Crystal record: Zr3Cu2 (I4/mmm)

Zr3Cu2 was built from V3Cu2 (I4/mmm) by replacing V by Zr.

Method
We optimised the atoms and lattice with plane-wave r2SCAN in our DFT code, keeping the symmetry. For comparison we relaxed it with the hybrid HSE06 (our DFT code), PBEsol (our DFT code) and the machine-learned potential SevenNet-l3i5.

Computing times, on virtual CPUs of a shared AMD EPYC server
Method | k-points | One run
r2SCAN (our DFT code) | 12×12×12 | 58 s on 1 CPU
PBEsol (our DFT code) | 12×12×12 | 39 s on 1 CPU
r2SCAN+SOC (our DFT code) | 12×12×12 | 94 s on 2 CPUs
mBEEF (VASP) | 12×12×12 | not given
HSE06 (our DFT code) | 10×10×10 | 29 s on 12 CPUs
HSE12s (our DFT code) | 10×10×10 | 34 s on 12 CPUs
SevenNet-l3i5 | n/a | under 1 s on 1 CPU
One run is the wall time to compute the 5-atom cell from scratch, at fixed geometry with those k-points, plus any analysis of its bands, orbitals and charges, which differs between methods.

HSE06 tends to make a metal's bands too wide and its moments too large, so a GGA is often nearer to measurement. The density of states is a broadened average over interpolated bands, and can be 20% or more from the value at the Fermi level itself.

Structure
The crystal is tetragonal (I4/mmm). Its primitive cell in POSCAR format:
Zr3Cu2
1.0
0 -3.2703 0
-3.2703 0 0
1.6352 -1.6352 -8.6311
Zr Cu
3 2
Direct
0 0 0
0.3759 0.6241 0.2482
0.6241 0.3759 0.7518
0.2152 0.7848 0.5695
0.7848 0.2152 0.4305

Stability
At 0 K, r2SCAN finds no imaginary vibration at the zone centre.

Properties
Property | r2SCAN | HSE06 | PBEsol | SevenNet-l3i5
Formation energy (eV/atom) | −0.087 | −0.074 | −0.099 | −0.124
Volume per atom (Å³) | 18.46 | 18.65 | 17.85 | 18.89
Bulk modulus (GPa) | n/a | n/a | 117 | 90
Density of states at E_F (states/eV per atom) | 0.74 | 0.65 | 0.75 | n/a
Shear modulus (GPa) | n/a | n/a | 48 | 32
Debye temperature from elasticity (K) | n/a | n/a | 324 | 266
Highest phonon at Γ (cm⁻¹) | 225 | 221 | 230 | 222

It has no band gap in r2SCAN, and the states at the Fermi level are mainly Zr d. It has none in HSE06 or HSE12s either.